Relaxed structures: NbW2Mo

Shear strain was applied to NbW2Mo between [100] and [001]. The strain is the decrease of the right angle between them, in hundredths of a radian. Indices refer to the conventional cell of the ordered crystal (Pmmm). On the tetragonal axes of the simpler crystal in which Nb and W aren't told apart, [001] is of the type <100> and [100] is of the type <001>. Only the atoms relaxed in the strained cells.

NbW2Mo (Pmmm), +1.12% shear strain between [100] and [001], relaxed in PBEsol (VASP):
{"group": "P2/m", "cell": {"a": 3.173, "b": 4.474, "c": 4.504, "beta": 90.64}, "sites": [["Mo", "1e", 0.5, 0.5, 0], ["Nb", "1a", 0, 0, 0], ["W", "1f", 0, 0.5, 0.5], ["W", "1g", 0.5, 0, 0.5]]}

NbW2Mo (Pmmm), +2.25% shear strain between [100] and [001], relaxed in PBEsol (VASP):
{"group": "P2/m", "cell": {"a": 3.173, "b": 4.474, "c": 4.504, "beta": 91.29}, "sites": [["Mo", "1e", 0.5, 0.5, 0], ["Nb", "1a", 0, 0, 0], ["W", "1f", 0, 0.5, 0.5], ["W", "1g", 0.5, 0, 0.5]]}

NbW2Mo (Pmmm), +3.38% shear strain between [100] and [001], relaxed in PBEsol (VASP):
{"group": "P2/m", "cell": {"a": 3.173, "b": 4.474, "c": 4.505, "beta": 91.94}, "sites": [["Mo", "1e", 0.5, 0.5, 0], ["Nb", "1a", 0, 0, 0], ["W", "1f", 0, 0.5, 0.5], ["W", "1g", 0.5, 0, 0.5]]}
